Relaxed structures: BaPbNb2O6

One point defect at a time was put into BaPbNb2O6: Ba vacancy; Pb vacancy. The perfect cell has 40 atoms. Its lattice was held, and the atoms relaxed.

A neutral Ba vacancy in BaPbNb2O6 (P4/mmm), 40-atom cell, relaxed in PBEsol:
{"group": "I4/mmm", "cell": {"a": 8.107, "c": 16.241}, "sites": [["Ba", "2b", 0, 0, 0.5], ["Ba", "4c", 0, 0.5, 0], ["Nb", "16m", 0.2499, 0.2499, 0.1246], ["O", "8f", 0.25, 0.25, 0.25], ["O", "8h", 0.2465, 0.2465, 0.5], ["O", "16n", 0, 0.2513, 0.3754], ["O", "16n", 0, 0.2533, 0.1289], ["Pb", "4d", 0, 0.5, 0.25], ["Pb", "4e", 0, 0, 0.2325]]}

A neutral Pb vacancy in BaPbNb2O6 (P4/mmm), 40-atom cell, relaxed in PBEsol:
{"group": "I4/mmm", "cell": {"a": 8.107, "c": 16.241}, "sites": [["Ba", "4d", 0, 0.5, 0.25], ["Ba", "4e", 0, 0, 0.2485], ["Nb", "16m", 0.248, 0.248, 0.1231], ["O", "8f", 0.25, 0.25, 0.25], ["O", "8h", 0.2439, 0.2439, 0.5], ["O", "16n", 0, 0.2501, 0.3756], ["O", "16n", 0, 0.2544, 0.1257], ["Pb", "2b", 0, 0, 0.5], ["Pb", "4c", 0, 0.5, 0]]}
